Relaxed structures: SrMoN3

In SrMoN3, one Mo atom in 6 (site 1 of 2) was replaced by V, Nb or Ta. All runs used one cell of 30 atoms, in which the atoms and the lattice relaxed.

SrMoN3 (P1), relaxed in HSE06:
30
Lattice="-3.7223 6.3168 -0.0003 4.4247 2.3004 -6.1352 -2.812 -3.9967 -6.171" pbc="T T T"
N -2.176 4.309 -9.729
Sr -2.178 0.616 -9.455
Mo -0.423 -2.556 -9.376
Sr 1.475 0.609 -9.443
Mo -0.492 3.754 -9.364
N -4.209 2.337 -8.379
N -0.556 2.33 -8.367
N -0.181 -0.856 -8.133
N -0.251 5.455 -8.121
N -2.895 -0.518 -7.153
N 0.758 -0.524 -7.141
N 0.689 5.786 -7.129
Mo -1.06 -0.715 -6.281
Mo -1.129 5.595 -6.269
Sr -6.511 2.321 -6.193
Sr -2.858 2.314 -6.181
Sr 0.796 2.308 -6.169
N -1.04 -2.177 -5.325
N -1.11 4.133 -5.313
N 2.543 4.126 -5.301
N -4.714 0.739 -5.167
N -1.061 0.732 -5.155
N -1.13 7.042 -5.144
N -2.947 2.002 -3.582
N 0.706 1.995 -3.57
Sr -3.019 4.619 -3.296
Mo -1.264 1.447 -3.217
N -1.328 0.023 -2.219
N -1.022 3.148 -1.974
Mo -1.901 3.288 -0.122

V substituting for Mo (site 1 of 2) in SrMoN3 (P1), 1 in 6, spin-polarized, relaxed in HSE06:
30
Lattice="-3.7217 6.2821 0.0375 4.4524 2.2675 -6.1333 -2.8001 -4.0053 -6.1728" pbc="T T T"
N -0.195 0.103 -11.419
N -2.138 4.24 -9.693
Mo -0.385 -2.631 -9.513
Sr -2.213 0.624 -9.484
Sr 1.539 0.556 -9.422
Mo -0.442 3.697 -9.333
N -0.476 2.229 -8.393
N -4.171 2.275 -8.414
N -0.129 -0.983 -8.023
N -0.222 5.355 -8.025
N 0.742 -0.744 -7.077
N -2.889 -0.502 -7.15
N 0.718 5.686 -7.058
Mo -1.099 -0.718 -6.223
Sr -2.856 2.331 -6.174
Sr 0.804 2.404 -6.158
V -1.059 5.509 -6.229
Sr 0.719 8.504 -6.105
N -1.107 -2.167 -5.256
N -1.085 4.119 -5.324
N -1.047 0.776 -5.171
N -4.688 0.749 -5.15
N -1.125 6.94 -5.144
N -2.933 1.989 -3.555
N 0.739 2.022 -3.587
Sr -3.013 4.569 -3.254
Mo -1.233 1.459 -3.216
N -1.282 0.019 -2.246
N -1.028 3.132 -1.949
Mo -1.903 3.294 -0.094

V substituting for Mo (site 1 of 2) in SrMoN3 (P1), 1 in 6, spin-polarized, relaxed in PBEsol:
30
Lattice="-3.7023 6.2132 0.081 4.4352 2.2036 -6.0861 -2.8044 -4.0151 -6.1816" pbc="T T T"
N -0.218 -0.019 -11.343
N -2.155 4.147 -9.632
Mo -0.381 -2.66 -9.483
Sr -2.206 0.563 -9.46
Sr 1.519 0.501 -9.382
Mo -0.431 3.584 -9.299
N -0.465 2.104 -8.333
N -4.147 2.15 -8.336
N -0.127 -1.036 -8.011
N -0.224 5.248 -7.952
N 0.75 -0.787 -7.061
N -2.88 -0.583 -7.143
N 0.712 5.537 -6.998
Mo -1.107 -0.756 -6.216
V -1.092 5.408 -6.163
Sr -2.852 2.278 -6.131
Sr 0.795 2.342 -6.118
Sr 0.722 8.403 -6.012
N -1.113 -2.214 -5.227
N -1.099 4.004 -5.238
N -4.682 0.703 -5.123
N -1.051 0.741 -5.135
N -1.12 6.832 -5.058
N 0.716 1.992 -3.558
N -2.949 1.968 -3.531
Mo -1.22 1.421 -3.212
Sr -2.998 4.528 -3.23
N -1.263 -0.037 -2.225
N -1.014 3.086 -1.928
Mo -1.908 3.251 -0.083

V substituting for Mo (site 1 of 2) in SrMoN3 (P1), 1 in 6, spin-polarized, relaxed in r2SCAN:
30
Lattice="-3.7304 6.2913 0.0561 4.4567 2.2492 -6.136 -2.8145 -4.0339 -6.2065" pbc="T T T"
N -0.217 0.046 -11.436
N -2.161 4.228 -9.708
Mo -0.387 -2.667 -9.546
Sr -2.218 0.59 -9.513
Sr 1.528 0.531 -9.444
Mo -0.447 3.664 -9.365
N -4.184 2.237 -8.413
N -0.486 2.191 -8.399
N -0.136 -0.998 -8.056
N -0.236 5.349 -8.027
N -2.9 -0.544 -7.177
N 0.744 -0.765 -7.101
N 0.709 5.655 -7.059
Mo -1.111 -0.744 -6.246
Sr -2.864 2.325 -6.188
Sr 0.803 2.385 -6.171
V -1.084 5.493 -6.224
Sr 0.722 8.516 -6.094
N -1.112 -2.205 -5.269
N -1.101 4.088 -5.309
N -4.708 0.73 -5.163
N -1.059 0.757 -5.177
N -1.135 6.929 -5.126
N -2.953 1.993 -3.559
N 0.733 2.017 -3.586
Sr -3.02 4.579 -3.262
Mo -1.235 1.446 -3.231
N -1.286 -0.003 -2.242
N -1.033 3.137 -1.949
Mo -1.915 3.292 -0.089

Nb substituting for Mo (site 1 of 2) in SrMoN3 (P1), 1 in 6, spin-polarized, relaxed in HSE06:
30
Lattice="-3.7451 6.3174 0.0522 4.5159 2.2873 -6.2068 -2.7993 -4.0311 -6.2142" pbc="T T T"
N -0.158 0.125 -11.523
N -2.097 4.295 -9.75
Mo -0.344 -2.624 -9.593
Sr -2.185 0.584 -9.49
Sr 1.6 0.594 -9.545
Mo -0.399 3.713 -9.449
N -4.114 2.296 -8.503
N -0.424 2.259 -8.486
N -0.146 5.389 -8.178
N -0.177 -0.943 -8.133
N 0.724 -0.719 -7.221
N -2.894 -0.51 -7.155
N 0.802 5.695 -7.176
Mo -1.083 -0.724 -6.273
Nb -1.07 5.557 -6.303
Sr -2.873 2.297 -6.177
Sr 4.496 2.301 -6.198
Sr 0.791 2.446 -6.171
N -1.067 -2.18 -5.316
N -1.091 4.065 -5.278
N -1.035 0.746 -5.201
N -4.726 0.76 -5.192
N -1.096 7.113 -5.181
N -2.918 1.943 -3.566
N 0.759 2.014 -3.599
Sr -2.985 4.561 -3.254
Mo -1.21 1.452 -3.223
N -1.24 0.001 -2.269
N -1.019 3.117 -1.924
Mo -1.925 3.314 -0.092

Nb substituting for Mo (site 1 of 2) in SrMoN3 (P1), 1 in 6, spin-polarized, relaxed in PBEsol:
30
Lattice="-3.7262 6.2456 0.0984 4.4963 2.2175 -6.153 -2.8045 -4.0421 -6.2223" pbc="T T T"
N -0.192 -0.005 -11.43
N -2.12 4.199 -9.677
Mo -0.337 -2.662 -9.563
Sr -2.173 0.512 -9.456
Sr 1.575 0.536 -9.497
Mo -0.394 3.596 -9.398
N -0.416 2.127 -8.414
N -4.084 2.161 -8.419
N -0.191 -0.986 -8.131
N -0.147 5.265 -8.101
N 0.723 -0.769 -7.217
N -2.889 -0.604 -7.136
N 0.796 5.532 -7.116
Mo -1.088 -0.763 -6.263
Sr -2.824 -3.987 -6.21
Nb -1.099 5.452 -6.236
Sr -2.873 2.239 -6.131
Sr 0.783 2.383 -6.128
N -1.064 -2.228 -5.283
N -4.725 0.714 -5.162
N -1.04 0.712 -5.161
N -1.105 3.954 -5.192
N -1.091 7 -5.093
N 0.736 1.974 -3.565
N -2.937 1.914 -3.541
Mo -1.196 1.409 -3.216
Sr -2.973 4.516 -3.219
N -1.222 -0.06 -2.245
N -1.005 3.063 -1.894
Mo -1.937 3.269 -0.074

Nb substituting for Mo (site 1 of 2) in SrMoN3 (P1), 1 in 6, spin-polarized, relaxed in r2SCAN:
30
Lattice="-3.7565 6.3245 0.0699 4.5203 2.267 -6.207 -2.8149 -4.0569 -6.2464" pbc="T T T"
N -0.183 0.067 -11.533
N -2.123 4.279 -9.76
Mo -0.345 -2.659 -9.624
Sr 1.586 0.568 -9.563
Sr -2.191 0.554 -9.518
Mo -0.406 3.681 -9.468
N -0.433 2.219 -8.486
N -4.129 2.256 -8.501
N -0.19 -0.95 -8.17
N -0.161 5.371 -8.18
N 0.721 -0.742 -7.251
N -2.909 -0.547 -7.179
N 0.793 5.663 -7.177
Mo -1.094 -0.748 -6.295
Nb -1.097 5.54 -6.301
Sr -2.828 -4.024 -6.241
Sr -2.886 2.287 -6.191
Sr 0.79 2.428 -6.184
N -1.071 -2.216 -5.327
N -1.108 4.04 -5.268
N -4.75 0.742 -5.203
N -1.046 0.73 -5.208
N -1.11 7.098 -5.162
N -2.938 1.943 -3.572
N 0.752 2.007 -3.597
Sr -2.999 4.569 -3.257
Mo -1.211 1.438 -3.235
N -1.244 -0.023 -2.264
N -1.026 3.117 -1.922
Mo -1.941 3.311 -0.084

Ta substituting for Mo (site 1 of 2) in SrMoN3 (P1), 1 in 6, spin-polarized, relaxed in HSE06:
30
Lattice="-3.7461 6.3252 0.0495 4.5141 2.2911 -6.2121 -2.7944 -4.03 -6.2139" pbc="T T T"
N -0.152 0.135 -11.53
N -2.094 4.306 -9.761
Mo -0.338 -2.622 -9.598
Sr 1.601 0.604 -9.555
Sr -2.189 0.59 -9.499
Mo -0.398 3.721 -9.455
N -4.11 2.306 -8.512
N -0.423 2.268 -8.491
N -0.16 5.402 -8.192
N -0.163 -0.944 -8.129
N 0.735 -0.726 -7.211
N -2.888 -0.503 -7.161
N 0.794 5.715 -7.172
Mo -1.08 -0.722 -6.275
Ta -1.076 5.571 -6.321
Sr -2.864 2.31 -6.178
Sr 4.494 2.302 -6.205
Sr 0.781 2.461 -6.167
N -1.07 -2.177 -5.318
N -1.092 4.063 -5.272
N -1.033 0.746 -5.202
N -4.72 0.766 -5.195
N -1.105 7.122 -5.191
N -2.917 1.942 -3.566
N 0.763 2.021 -3.594
Sr -2.981 4.558 -3.259
Mo -1.206 1.456 -3.225
N -1.234 0.006 -2.273
N -1.022 3.123 -1.926
Mo -1.921 3.319 -0.092

Ta substituting for Mo (site 1 of 2) in SrMoN3 (P1), 1 in 6, spin-polarized, relaxed in PBEsol:
30
Lattice="-3.7271 6.2514 0.0977 4.4922 2.2173 -6.1536 -2.8008 -4.0424 -6.2223" pbc="T T T"
N -0.188 -0.003 -11.434
N -2.12 4.201 -9.682
Mo -0.335 -2.664 -9.563
Sr -2.176 0.514 -9.463
Sr 1.573 0.539 -9.501
Mo -0.395 3.599 -9.395
N -0.419 2.13 -8.41
N -4.086 2.167 -8.42
N -0.179 -0.99 -8.126
N -0.162 5.274 -8.11
N 0.733 -0.782 -7.203
N -2.886 -0.601 -7.142
N 0.784 5.547 -7.103
Mo -1.088 -0.763 -6.265
Ta -1.104 5.462 -6.25
Sr -2.82 -3.99 -6.214
Sr -2.866 2.249 -6.131
Sr 0.774 2.393 -6.122
N -1.069 -2.228 -5.287
N -4.72 0.715 -5.162
N -1.038 0.71 -5.161
N -1.105 3.953 -5.188
N -1.101 7 -5.095
N 0.738 1.98 -3.557
N -2.937 1.913 -3.541
Mo -1.195 1.409 -3.22
Sr -2.972 4.512 -3.223
N -1.22 -0.057 -2.247
N -1.009 3.071 -1.896
Mo -1.933 3.274 -0.072

Ta substituting for Mo (site 1 of 2) in SrMoN3 (P1), 1 in 6, spin-polarized, relaxed in r2SCAN:
30
Lattice="-3.7559 6.3297 0.0671 4.5153 2.2691 -6.2082 -2.8103 -4.0551 -6.2444" pbc="T T T"
N -0.178 0.073 -11.535
N -2.122 4.285 -9.768
Mo -0.343 -2.659 -9.625
Sr 1.584 0.576 -9.566
Sr -2.195 0.561 -9.526
Mo -0.408 3.687 -9.466
N -0.437 2.225 -8.483
N -4.129 2.265 -8.503
N -0.175 -0.951 -8.163
N -0.18 5.383 -8.19
N 0.734 -0.752 -7.236
N -2.902 -0.541 -7.184
N 0.781 5.681 -7.164
Mo -1.091 -0.745 -6.295
Ta -1.101 5.552 -6.317
Sr -2.822 -4.027 -6.243
Sr -2.876 2.297 -6.192
Sr 0.782 2.442 -6.179
N -1.075 -2.214 -5.33
N -1.109 4.041 -5.267
N -4.742 0.745 -5.202
N -1.042 0.73 -5.206
N -1.119 7.097 -5.17
N -2.938 1.943 -3.571
N 0.754 2.015 -3.591
Sr -2.996 4.565 -3.26
Mo -1.209 1.442 -3.236
N -1.241 -0.018 -2.265
N -1.028 3.123 -1.925
Mo -1.935 3.315 -0.083
